Computed properties of ScRh2CuB (P4/mmm)

This crystal was modelled from ScRh2NiB (P4/mmm) by replacing Ni by Cu.

Structure relaxed by r2SCAN in our DFT code. Relaxed separately: the hybrid HSE06 (our DFT code), PBEsol (our DFT code) and the machine-learned potential PET-OMat-S.

Computing times, on virtual CPUs of a shared AMD EPYC server
Method | k-points | One run
r2SCAN (our DFT code) | 9×9×10 | 34 s on 1 CPU
PBEsol (our DFT code) | 9×9×10 | 30 s on 1 CPU
MS0 (VASP) | 9×9×10 | not given
MS2 (GPAW) | 9×9×10 | not given
HSE06 (our DFT code) | 7×7×8 | 53 s on 2 CPUs
PET-OMat-S | n/a | under 1 s on 1 CPU
One run is the wall time to compute the 5-atom cell from scratch, at fixed geometry with those k-points, plus any analysis of its bands, orbitals and charges, which differs between methods.

A machine-learned potential finds that this structure, once disturbed, distorts and gains at least 8 meV per atom. HSE06 tends to make a metal's bands too wide and its moments too large, so a GGA is often nearer to measurement. The density of states is a broadened average over interpolated bands, and can be 20% or more from the value at the Fermi level itself.

Property | r2SCAN | HSE06 | PBEsol | PET-OMat-S
Formation energy (eV/atom) | −0.604 | −0.737 | −0.562 | −0.570
Volume per atom (Å³) | 13.41 | 13.39 | 13.22 | 13.66
Bulk modulus (GPa) | n/a | n/a | 192 | 169
Density of states at E_F (states/eV per atom) | 0.31 | 0.21 | 0.33 | n/a
Shear modulus (GPa) | n/a | n/a | 45 | 51
Highest phonon at Γ (cm⁻¹) | 613 | 610 | 628 | 601

It has no band gap in r2SCAN. It has none in HSE06 either.

At 0 K, r2SCAN finds no imaginary vibration at the zone centre, though HSE06 finds almost no stiffness against one strain.

The crystal is tetragonal (P4/mmm). Its primitive cell in POSCAR format:
ScRh2CuB
1.0
0 -2.9071 2.9071
0 2.9071 2.9071
-3.9682 0 0
B Sc Cu Rh
1 1 1 2
Direct
0.5 0.5 0.5
0 0 0
0.5 0.5 0
0 0.5 0.5
0.5 0 0.5